Relaxed structures: TiO2

In TiO2, every O atom was replaced by S or Se. Each began in the structure of TiO2, and the atoms and the lattice relaxed within its symmetry.

TiS2 (I41/amd), unstable to distortion according to a learned potential, relaxed in r2SCAN (VASP):
{"group": "I4_1/amd", "origin": 2, "cell": {"a": 4.829, "c": 10.329}, "sites": [["S", "8e", 0, 0.25, 0.1061], ["Ti", "4a", 0, 0.25, 0.875]]}

TiS2 (I41/amd), unstable to distortion according to a learned potential, relaxed in PBEsol (GPAW):
{"group": "I4_1/amd", "origin": 2, "cell": {"a": 4.782, "c": 9.893}, "sites": [["S", "8e", 0, 0.25, 0.1339], ["Ti", "4b", 0, 0.25, 0.375]]}

TiS2 (I41/amd), unstable to distortion according to a learned potential, relaxed in LDA (CP2K):
{"group": "I4_1/amd", "origin": 2, "cell": {"a": 4.724, "c": 9.67}, "sites": [["S", "8e", 0, 0.25, 0.13], ["Ti", "4b", 0, 0.25, 0.375]]}

TiSe2 (I41/amd), unstable to distortion according to a learned potential, relaxed in r2SCAN (VASP):
{"group": "I4_1/amd", "origin": 2, "cell": {"a": 5.087, "c": 10.676}, "sites": [["Se", "8e", 0, 0.25, 0.1389], ["Ti", "4b", 0, 0.25, 0.375]]}

TiSe2 (I41/amd), unstable to distortion according to a learned potential, relaxed in PBEsol (GPAW):
{"group": "I4_1/amd", "origin": 2, "cell": {"a": 5.022, "c": 10.134}, "sites": [["Se", "8e", 0, 0.25, 0.1258], ["Ti", "4b", 0, 0.25, 0.375]]}

TiSe2 (I41/amd), unstable to distortion according to a learned potential, relaxed in LDA (CP2K):
{"group": "I4_1/amd", "origin": 2, "cell": {"a": 4.975, "c": 10.017}, "sites": [["Se", "8e", 0, 0.25, 0.1242], ["Ti", "4b", 0, 0.25, 0.375]]}
